Cd2GeSe4 (Ama2)

Cd2GeSe4 was built from Cd2GeSe4 (I-4) by rearranging the Ge and Cd atoms into a pattern of space group Ama2.

Method
VASP relaxed the cell in r2SCAN, with PBE PAW potentials (Ge_d, Se, Cd), a 500 eV cutoff, Gaussian smearing of 0.1 eV. That geometry also served for the hybrid HSE06 (VASP). A copy was also relaxed with PBEsol (GPAW).

Computing times, on virtual CPUs of a shared Intel Xeon server
Method | k-points | One run
r2SCAN (VASP) | 5×5×4 | not given
r2SCAN (GPAW) | 5×5×4 | 30 min on 8 CPUs
PBEsol (GPAW) | 5×5×4 | 2.9 min on 8 CPUs
mBJ (VASP) | 5×5×4 | not given
TASK (GPAW) | 5×5×4 | 17 min on 8 CPUs
HSE06 (VASP) | 3×3×2 | not given
One run is the wall time to compute the 14-atom cell from scratch, at fixed geometry with those k-points, plus any analysis of its bands, orbitals and charges, which differs between methods.

Properties
Property | Method and value
Band gap (eV) | r2SCAN gives 0.00, HSE06 gives 0.22, PBEsol gives 0.00
Formation energy (eV/atom) | r2SCAN gives −0.455, PBEsol gives −0.332
Volume per atom (Å³) | r2SCAN gives 28.11, PBEsol gives 26.73

It has no band gap in r2SCAN.

Stability
At 0 K, the machine-learned potential PET-OMAD-S finds no imaginary vibration at the zone centre. In r2SCAN another ordering, of space group C2, lies 107 meV/atom lower.

Structure
The crystal is orthorhombic (Ama2). Its primitive cell in extended XYZ format, in Å:
14
Lattice="-2.8409 2.8409 -6.1864 2.8409 -2.8409 -6.1864 -5.5984 -5.5984 0" pbc="T T T"
Ge 0 0 -6.023
Ge -2.799 -2.799 -6.023
Cd -2.799 -2.799 -0.157
Cd 0 0 -0.157
Cd -5.35 -3.048 -3.057
Cd -0.249 -2.55 -3.057
Se -4.14 -6.825 -4.659
Se -4.025 -1.341 -4.659
Se -3.819 -4.579 -1.722
Se -1.425 -1.374 -7.561
Se -1.573 -4.258 -4.659
Se -1.458 1.226 -4.659
Se -4.173 -4.224 -7.561
Se -1.779 -1.02 -1.722

Cd has 4 Se at 2.54 to 2.89 Å; Ge has 4 Se at 2.34 to 2.51 Å.